Relaxed structures: Ru2CuAl

In Ru2CuAl, every Cu atom was replaced by Co, Ni or Rh. Each began in the structure of Ru2CuAl, and the atoms and the lattice relaxed within its symmetry.

Ru2CuAl (P4/mmm), relaxed in LDA (Quantum ESPRESSO):
{"group": "P4/mmm", "cell": {"a": 4.109, "c": 2.95}, "sites": [["Al", "1c", 0.5, 0.5, 0], ["Cu", "1a", 0, 0, 0], ["Ru", "2e", 0, 0.5, 0.5]]}

Ru2CuAl (P4/mmm), relaxed in optPBE-vdW (VASP):
{"group": "P4/mmm", "cell": {"a": 4.207, "c": 3.014}, "sites": [["Al", "1c", 0.5, 0.5, 0], ["Cu", "1a", 0, 0, 0], ["Ru", "2e", 0, 0.5, 0.5]]}

Ru2CoAl (P4/mmm), spin-polarized, unstable to distortion according to a learned potential, relaxed in PBEsol (VASP):
{"group": "P4/mmm", "cell": {"a": 4.161, "c": 2.899}, "sites": [["Al", "1c", 0.5, 0.5, 0], ["Co", "1a", 0, 0, 0], ["Ru", "2e", 0, 0.5, 0.5]]}

Ru2CoAl (P4/mmm), spin-polarized, unstable to distortion according to a learned potential, relaxed in LDA (Quantum ESPRESSO):
{"group": "P4/mmm", "cell": {"a": 4.131, "c": 2.871}, "sites": [["Al", "1c", 0.5, 0.5, 0], ["Co", "1a", 0, 0, 0], ["Ru", "2e", 0, 0.5, 0.5]]}

Ru2CoAl (P4/mmm), spin-polarized, unstable to distortion according to a learned potential, relaxed in optPBE-vdW (VASP):
{"group": "P4/mmm", "cell": {"a": 4.217, "c": 2.941}, "sites": [["Al", "1c", 0.5, 0.5, 0], ["Co", "1a", 0, 0, 0], ["Ru", "2e", 0, 0.5, 0.5]]}

Ru2NiAl (P4/mmm), relaxed in PBEsol (VASP):
{"group": "P4/mmm", "cell": {"a": 4.123, "c": 2.945}, "sites": [["Al", "1c", 0.5, 0.5, 0], ["Ni", "1a", 0, 0, 0], ["Ru", "2e", 0, 0.5, 0.5]]}

Ru2NiAl (P4/mmm), relaxed in LDA (Quantum ESPRESSO):
{"group": "P4/mmm", "cell": {"a": 4.092, "c": 2.922}, "sites": [["Al", "1c", 0.5, 0.5, 0], ["Ni", "1a", 0, 0, 0], ["Ru", "2e", 0, 0.5, 0.5]]}

Ru2NiAl (P4/mmm), relaxed in optPBE-vdW (VASP):
{"group": "P4/mmm", "cell": {"a": 4.182, "c": 2.985}, "sites": [["Al", "1c", 0.5, 0.5, 0], ["Ni", "1a", 0, 0, 0], ["Ru", "2e", 0, 0.5, 0.5]]}

Ru2RhAl (P4/mmm), unstable to distortion according to a learned potential, relaxed in PBEsol (VASP):
{"group": "P4/mmm", "cell": {"a": 4.345, "c": 2.867}, "sites": [["Al", "1c", 0.5, 0.5, 0], ["Rh", "1a", 0, 0, 0], ["Ru", "2e", 0, 0.5, 0.5]]}

Ru2RhAl (P4/mmm), unstable to distortion according to a learned potential, relaxed in LDA (Quantum ESPRESSO):
{"group": "P4/mmm", "cell": {"a": 4.32, "c": 2.844}, "sites": [["Al", "1c", 0.5, 0.5, 0], ["Rh", "1a", 0, 0, 0], ["Ru", "2e", 0, 0.5, 0.5]]}

Ru2RhAl (P4/mmm), unstable to distortion according to a learned potential, relaxed in optPBE-vdW (VASP):
{"group": "P4/mmm", "cell": {"a": 4.403, "c": 2.911}, "sites": [["Al", "1c", 0.5, 0.5, 0], ["Rh", "1a", 0, 0, 0], ["Ru", "2e", 0, 0.5, 0.5]]}
